Computed properties of SrTi2GeO6 (P4/mmm)

SrTi2GeO6 was built from PbTi2SnO6 (P4/mmm; itself made from PbTiO3 by substitution) by replacing Pb by Sr, then replacing Sn by Ge.

Method
The DFT code relaxed the cell in PBEsol, with the DFT code's soft PAW datasets, plane waves to 420 eV, Gaussian smearing of 0.1 eV. That geometry also served for the hybrid HSE06. A copy was also relaxed with the machine-learned potential MACE-MPA-0.

Computing times, on virtual CPUs of a shared Intel Xeon (Granite Rapids) server
Method | k-points | One run
PBEsol | 8×8×4 | 14 s on 1 CPU
r2SCAN | 8×8×4 | 34 s on 1 CPU
HSE06 | 4×4×2 | 2.4 min on 1 CPU
MACE-MPA-0 | n/a | under 1 s on 1 CPU
One run is the wall time to compute the 10-atom cell from scratch, at fixed geometry with those k-points, plus any analysis of its bands, orbitals and charges, which differs between methods.

A machine-learned potential finds that this structure, once disturbed, distorts and gains at least 110 meV per atom.

Properties
Property | Method and value
Band gap (eV) | PBEsol gives 1.96, HSE06 gives 3.45
Formation energy (eV/atom) | PBEsol gives −2.660, MACE-MPA-0 gives −2.686
Volume per atom (Å³) | PBEsol gives 11.55, MACE-MPA-0 gives 12.06
Bulk modulus (GPa) | PBEsol gives 191, MACE-MPA-0 gives 169
Shear modulus (GPa) | PBEsol gives 96, MACE-MPA-0 gives 84
Highest TO phonon at Γ (cm⁻¹) | PBEsol gives 775, MACE-MPA-0 gives 733

In PBEsol the gap is indirect; the valence edge is mainly O p; the conduction edge is mainly Ti d.

Stability
At 0 K, PBEsol finds it unstable, with imaginary vibration at the zone centre (down to 200i cm⁻¹).

Structure
The crystal is tetragonal (P4/mmm). Its primitive cell in extended XYZ format, in Å:
10
Lattice="3.8669 0 0 0 3.8669 0 0 0 7.7228" pbc="T T T"
O 0 1.933 1.91
O 1.933 0 1.91
O 1.933 1.933 0
O 0 1.933 5.812
O 1.933 0 5.812
O 1.933 1.933 3.861
Ti 1.933 1.933 1.904
Ti 1.933 1.933 5.819
Ge 0 0 0
Sr 0 0 3.861

Ti has 6 O at 1.90 to 1.96 Å.